V3C (Cmcm)

The starting structure is a calculated one from the Alexandria database (agm003297013).

r2SCAN: meta-GGA DFT, gave the structure
HSE06: hybrid DFT, relaxed for itself
PBEsol: plane-wave DFT, relaxed for itself

Computing times, on virtual CPUs of a shared Intel Xeon server
Method | k-points | One run
r2SCAN | 14×14×6 | 2.6 min on 1 CPU
PBEsol | 14×14×6 | 88 s on 1 CPU
r2SCAN+D3(BJ)-ATM | 14×14×6 | 81 s on 1 CPU
HSE06 | 11×11×5 | 68 s on 6 CPUs
HSE12s | 11×11×5 | 70 s on 6 CPUs
One run is the wall time to compute the 8-atom cell from scratch, at fixed geometry with those k-points, plus any analysis of its bands, orbitals and charges, which differs between methods.

The formation energy's elemental references include diamond-cubic C. The resistivity is only the part that phonons cause in a perfect, ordered crystal, by the Boltzmann equation with harmonic phonons and no thermal expansion. In tests, half of 74 compounds measured 1.1 to 2 times r2SCAN's value, or 1.2 to 2.1 times PBEsol's, in part from their defects. A quarter measured more, carbides often several times as much, and a few about a third less than was computed. The mean over directions is the inverse of the mean conductivity, and is near a polycrystal's value. HSE06 tends to make a metal's bands too wide and its moments too large, so a GGA is often nearer to measurement.

data_V3C
_symmetry_space_group_name_H-M 'Cmcm'
_symmetry_Int_Tables_number 63
_cell_length_a 2.979
_cell_length_b 8.471
_cell_length_c 6.799
_cell_angle_alpha 90
_cell_angle_beta 90
_cell_angle_gamma 90
loop_
_atom_site_label
_atom_site_fract_x
_atom_site_fract_y
_atom_site_fract_z
C1 0 0.2426 0.25
V1 0 0.0466 0.75
V2 0 0.6502 0.0568

Property | r2SCAN | HSE06 | PBEsol
Formation energy (eV/atom) | −0.430 | −0.506 | −0.399
Volume per atom (Å³) | 10.72 | 10.53 | 10.51
Resistivity from phonons at 300 K (mean over directions), in μΩ cm | 20.3 | n/a | 21.4
Bulk modulus (GPa) | n/a | n/a | 264

It has no band gap in r2SCAN, and the states at the Fermi level are mainly V d. It has none in HSE06 or HSE12s either.

At 0 K, r2SCAN finds no imaginary vibration in a supercell of 400 atoms.